ZnCuAg3 (Cm)

This crystal was built from Au2Ag3 (C2/m) by replacing 50% of the Au by Zn in an ordered pattern, then rearranging the Zn and Au atoms into a pattern of space group Cm, then replacing Au by Cu.

How was it computed?
We optimised the atoms and lattice with plane-wave r2SCAN, keeping the symmetry. For comparison we relaxed it with PBEsol and the machine-learned potential PET-MAD-S 1.6.

Computing times, on virtual CPUs of a shared Intel Xeon server
Method | k-points | One run
r2SCAN | 6×6×6 | 2.9 min on 8 CPUs
PBEsol | 6×6×6 | 3.4 min on 4 CPUs
HSE06 | 6×6×6 | 5.2 min on 16 CPUs
HSEsol | 6×6×6 | 4.4 min on 16 CPUs
PET-MAD-S 1.6 | n/a | under 1 s on 1 CPU
One run is the wall time to compute the 15-atom cell from scratch, at fixed geometry with those k-points, plus any analysis of its bands, orbitals and charges, which differs between methods.

The density of states is a broadened average over interpolated bands, and can be 20% or more from the value at the Fermi level itself.

Where are the atoms?
Monoclinic, Cm (No. 8), with a = 8.643 Å, b = 12.020 Å, c = 6.042 Å, β = 132.3°
Ag 4b (0.164, 0.1664, 0.996), 2a (0.661, 0, 0.996), 4b (0.367, 0.1663, 0.612), 2a (0.868, 0, 0.613), 4b (0.458, 0.3334, 0.377), 2a (0.461, 0, 0.378)
Zn 4b (0.257, 0.3309, 0.781), 2a (0.075, 0, 0.218)
Cu 2a (0.264, 0, 0.793), 4b (0.065, 0.3343, 0.201)

What is known of its stability?
At 0 K, PET-MAD-S 1.6 finds no imaginary vibration in a supercell of 60 atoms. In r2SCAN it is unstable against its elements.

What does the calculation predict?
Property | r2SCAN | PBEsol | PET-MAD-S 1.6
Formation energy (eV/atom) | 0.041 | 0.015 | 0.035
Volume per atom (Å³) | 15.47 | 15.06 | 15.50
Bulk modulus (GPa) | n/a | n/a | 96
Density of states within 0.4 eV of E_F (states/eV per atom) | 0.26 | 0.27 | n/a

It has no band gap in r2SCAN. It has none in HSE06 or HSEsol either.